Relaxed structures: TaMoSSe3

In TaMoSSe3, one S atom in 4 was replaced by N, As or Br. All runs used one cell of 24 atoms, in which the atoms and the lattice relaxed.

N substituting for S in TaMoSSe3 (P3m1), 1 in 4, relaxed in rev-vdW-DF2 (VASP):
{"group": "P3m1", "cell": {"a": 6.661, "c": 12.75}, "sites": [["Mo", "1a", 0, 0, 0.7372], ["Mo", "3d", 0.5106, 0.0211, 0.7389], ["N", "1c", "2/3", "1/3", 0.6679], ["S", "3d", 0.1676, 0.3352, 0.6221], ["Se", "1a", 0, 0, 0.1167], ["Se", "1a", 0, 0, 0.3873], ["Se", "1c", "2/3", "1/3", 0.8845], ["Se", "3d", 0.0007, 0.5003, 0.1168], ["Se", "3d", 0.1675, 0.3349, 0.8681], ["Se", "3d", 0.5003, 0.0005, 0.3871], ["Ta", "1c", "2/3", "1/3", 0.2513], ["Ta", "3d", 0.1667, 0.3334, 0.2521]]}

As substituting for S in TaMoSSe3 (P3m1), 1 in 4, relaxed in rev-vdW-DF2 (VASP):
{"group": "P3m1", "cell": {"a": 6.722, "c": 12.65}, "sites": [["As", "1c", "2/3", "1/3", 0.614], ["Mo", "1a", 0, 0, 0.7424], ["Mo", "3d", 0.0049, 0.5024, 0.743], ["S", "3d", 0.1669, 0.3338, 0.6263], ["Se", "1a", 0, 0, 0.1185], ["Se", "1a", 0, 0, 0.3887], ["Se", "1c", "2/3", "1/3", 0.8715], ["Se", "3d", 0.0005, 0.5002, 0.1175], ["Se", "3d", 0.1654, 0.3308, 0.8757], ["Se", "3d", 0.5009, 0.0018, 0.3886], ["Ta", "1c", "2/3", "1/3", 0.2518], ["Ta", "3d", 0.167, 0.3341, 0.2534]]}

Br substituting for S in TaMoSSe3 (P3m1), 1 in 4, relaxed in rev-vdW-DF2 (VASP):
{"group": "P3m1", "cell": {"a": 6.714, "c": 12.706}, "sites": [["Br", "1c", "2/3", "1/3", 0.6101], ["Mo", "1a", 0, 0, 0.7476], ["Mo", "3d", 0.0083, 0.5042, 0.7458], ["S", "3d", 0.1664, 0.3327, 0.6293], ["Se", "1a", 0, 0, 0.1137], ["Se", "1a", 0, 0, 0.3872], ["Se", "1c", "2/3", "1/3", 0.8737], ["Se", "3d", 0.0005, 0.5003, 0.1164], ["Se", "3d", 0.0014, 0.5007, 0.3843], ["Se", "3d", 0.1677, 0.3354, 0.8796], ["Ta", "1c", "2/3", "1/3", 0.2505], ["Ta", "3d", 0.1642, 0.3285, 0.2503]]}
